Orthorhombic InGa2Sb2As from first principles

InGa2Sb2As was modelled from InAl2P2As (Imm2; itself made from AlP by substitution) by replacing P by Sb, then replacing Al by Ga.

The geometry is from PBEsol (VASP, 520 eV cutoff) under symmetry constraints. Values from the machine-learned potential PET-OMat-S, r2SCAN (VASP) and PBE (GPAW) follow a separate relaxation.

Computing times, on virtual CPUs of a shared server
Method | k-points | One run
PBEsol (VASP) | 6×6×6 | not given
PBE (GPAW) | 6×6×6 | 2.5 min on 2 CPUs
r2SCAN (VASP) | 6×6×6 | not given
PET-OMat-S | n/a | under 1 s on 1 CPU
One run is the wall time to compute the 6-atom cell from scratch, at fixed geometry with those k-points, plus any analysis of its bands, orbitals and charges, which differs between methods.

The crystal is orthorhombic (Imm2). Its primitive cell in POSCAR format:
InGa2Sb2As
1.0
-4.3233 0 0
0 0 -6.1113
-2.1616 -6.4495 -3.0557
Ga Sb As In
2 2 1 1
Direct
0.8401 0.8302 0.3198
0.1599 0.15 0.6802
0.3273 0.066 0.3453
0.6726 0.4113 0.6547
0 0.7714 0
0.5 0.5211 0

In has 2 As at 2.65 and 2 Sb at 2.82 Å; Ga has 1 As at 2.46 and 3 Sb at 2.65 Å.

Property | PBEsol | PET-OMat-S | r2SCAN | PBE
Band gap (eV) | 0.00 | n/a | 0.28 | 0.00
Formation energy (eV/atom) | −0.150 | −0.178 | −0.289 | −0.202
Volume per atom (Å³) | 28.40 | 29.78 | 28.67 | 29.73
Bulk modulus (GPa) | 53 | 45 | n/a | n/a
Highest TO phonon at Γ (cm⁻¹) | 248 | 232 | n/a | n/a

It has no band gap in PBEsol.

At 0 K, PBEsol finds no imaginary vibration at the zone centre.